Relaxed structures: MgZnF4

Films of MgZnF4 with (100) faces were cut to different thicknesses. Each has the bulk's composition, and bare surfaces. Indices refer to the conventional cell of the ordered crystal (Cmmm). On the tetragonal axes of the simpler crystal in which Mg and Zn aren't told apart, (100) is of the type {110}. The in-plane lattice was held at the bulk's, and all atoms relaxed.

The (100) surface of MgZnF4 (Cmmm), 6.5 Å film, relaxed in LDA (GPAW):
12
Lattice="3.0482 0 0 0 6.5063 0 0 0 18.7498" pbc="T T F"
F 0 0 6.365
Mg 1.524 0 7.447
F 1.524 2.018 7.676
F 1.524 4.489 7.676
Zn 0 3.253 7.981
F 0 0 8.858
F 0 3.253 9.892
Zn 0 0 10.769
F 1.524 1.236 11.073
F 1.524 5.271 11.073
Mg 1.524 3.253 11.303
F 0 3.253 12.384

The (100) surface of MgZnF4 (Cmmm), 9.7 Å film, relaxed in LDA (GPAW):
18
Lattice="3.0482 0 0 0 6.5063 0 0 0 21.987" pbc="T T F"
F 0 0 6.512
Mg 1.524 0 7.612
F 1.524 2.025 7.617
F 1.524 4.482 7.617
Zn 0 3.253 7.81
F 0 0 9.008
F 0 3.253 9.745
Zn 0 0 10.994
F 1.524 1.317 10.994
Mg 1.524 3.253 10.994
F 1.524 5.189 10.994
F 0 3.253 12.242
F 0 0 12.979
Zn 0 3.253 14.177
Mg 1.524 0 14.375
F 1.524 2.025 14.37
F 1.524 4.482 14.37
F 0 0 15.475

The (100) surface of MgZnF4 (Cmmm), 12.9 Å film, relaxed in LDA (GPAW):
24
Lattice="3.0482 0 0 0 6.5063 0 0 0 25.2243" pbc="T T F"
F 0 0 6.439
Mg 1.524 0 7.533
F 1.524 2.023 7.653
F 1.524 4.483 7.653
Zn 0 3.253 7.893
F 0 0 8.928
F 0 3.253 9.823
Zn 0 0 10.877
F 1.524 1.308 10.972
F 1.524 5.198 10.972
Mg 1.524 3.253 11.108
F 0 3.253 12.337
F 0 0 12.887
Mg 1.524 0 14.116
F 1.524 1.945 14.252
Zn 0 3.253 14.347
F 1.524 4.561 14.252
F 0 0 15.401
F 0 3.253 16.296
Zn 0 0 17.331
F 1.524 1.23 17.571
F 1.524 5.276 17.571
Mg 1.524 3.253 17.691
F 0 3.253 18.785
